Computed properties of VTiGe (P-62m)

VTiGe was built from ZrTiGe (P-62m) by replacing Zr by V.

The geometry is from r2SCAN (our DFT code, 500 eV cutoff) under symmetry constraints. Single-point runs followed with the hybrid HSE06 (our DFT code). Values from PBEsol (our DFT code) follow a separate relaxation.

Computing times, on virtual CPUs of a shared AMD EPYC server
Method | k-points | One run
r2SCAN (our DFT code) | 6×6×9 | 79 s on 1 CPU
PBEsol (our DFT code) | 6×6×9 | 47 s on 1 CPU
r2SCAN+rVV10 (VASP) | 6×6×9 | not given
TM (VASP) | 6×6×9 | not given
HSE06 (our DFT code) | 6×6×9 | 64 s on 8 CPUs
HISS (our DFT code) | 6×6×9 | 75 s on 8 CPUs
One run is the wall time to compute the 9-atom cell from scratch, at fixed geometry with those k-points, plus any analysis of its bands, orbitals and charges, which differs between methods.

HSE06 tends to make a metal's bands too wide and its moments too large, so a GGA is often nearer to measurement. The density of states is a broadened average over interpolated bands, and can be 20% or more from the value at the Fermi level itself.

The crystal is hexagonal (P-62m). Its primitive cell in JSON:
{"lattice_angstrom": [[6.8411, 0.0, 0.0], [-3.4205, 5.9245, 0.0], [0.0, 0.0, 3.3591]], "species": ["Ti", "Ti", "Ti", "Ge", "Ge", "Ge", "V", "V", "V"], "fractional": [[0.0, 0.2672, 0.5], [0.2672, 0.0, 0.5], [0.7328, 0.7328, 0.5], [0.0, 0.0, 0.0], [0.6667, 0.3333, 0.5], [0.3333, 0.6667, 0.5], [0.0, 0.5831, 0.0], [0.5831, 0.0, 0.0], [0.4169, 0.4169, 0.0]]}

At 0 K, PBEsol finds it unstable, with imaginary vibration at the zone centre (down to 93i cm⁻¹).

Formation energy (eV/atom): r2SCAN gives −0.398, PBEsol gives −0.404
Volume per atom (Å³): r2SCAN gives 15.13, PBEsol gives 14.79
Bulk modulus (GPa): PBEsol gives 159
Density of states at E_F (states/eV per atom): r2SCAN gives 0.74, HSE06 gives 0.51, PBEsol gives 0.84
Shear modulus (GPa): PBEsol gives 66
Debye temperature from elasticity (K): PBEsol gives 435

It has no band gap in r2SCAN, and the states at the Fermi level are mainly V d and Ti d. It has none in HSE06 or HISS either.